Mn3FeNi4 (P4/mmm)

The starting structure is that of NiMn (P4/mmm), with 1/4 of the Mn replaced by Fe in one ordered arrangement.

How was it computed?
VASP relaxed the cell in PBEsol, with PBE PAW potentials (Mn_pv, Fe, Ni), a 500 eV cutoff, Gaussian smearing of 0.1 eV. A copy was also relaxed with the machine-learned potential PET-OMat-S.

Computing times, on virtual CPUs of a shared Intel Xeon server
Method | k-points | One run
PBEsol (VASP) | 14×14×3 | 2.3 min on 6 CPUs
PET-OMat-S | n/a | under 1 s on 1 CPU
One run is the wall time to compute the 8-atom cell from scratch, at fixed geometry with those k-points, plus any analysis of its bands, orbitals and charges, which differs between methods.

The formation energy's elemental references include antiferromagnetic fcc Mn. The density of states is a broadened average over interpolated bands, and can be 20% or more from the value at the Fermi level itself. Bulk Mn3FeNi4 was computed with parallel spins. At its relaxed geometry under PBEsol, one antiparallel start ends about 15 meV per magnetic atom higher, and no other order was tried.

What does the calculation predict?
Property | Method and value
Formation energy (eV/atom) | PBEsol gives 0.054, PET-OMat-S gives −0.033
Spin moment per atom (μB) | PBEsol gives 2.03
Volume per atom (Å³) | PBEsol gives 11.59, PET-OMat-S gives 12.00
Bulk modulus (GPa) | PET-OMat-S gives 145
Density of states at E_F (states/eV per atom) | PBEsol gives 0.79

It has no band gap in PBEsol, and the states at the Fermi level are mainly Ni d and Mn d. The force field MEAM has no result, as it relaxes the parent to another structure.

What is known of its stability?
At 0 K, PET-OMat-S finds no imaginary vibration at the zone centre. In PBEsol it is unstable against its elements.

Where are the atoms?
data_Mn3FeNi4
_symmetry_space_group_name_H-M 'P4/mmm'
_symmetry_Int_Tables_number 123
_cell_length_a 2.698
_cell_length_b 2.698
_cell_length_c 12.742
_cell_angle_alpha 90
_cell_angle_beta 90
_cell_angle_gamma 90
loop_
_atom_site_label
_atom_site_fract_x
_atom_site_fract_y
_atom_site_fract_z
Mn1 0 0 0.249
Mn2 0 0 0.5
Fe1 0 0 0
Ni1 0.5 0.5 0.1234
Ni2 0.5 0.5 0.3742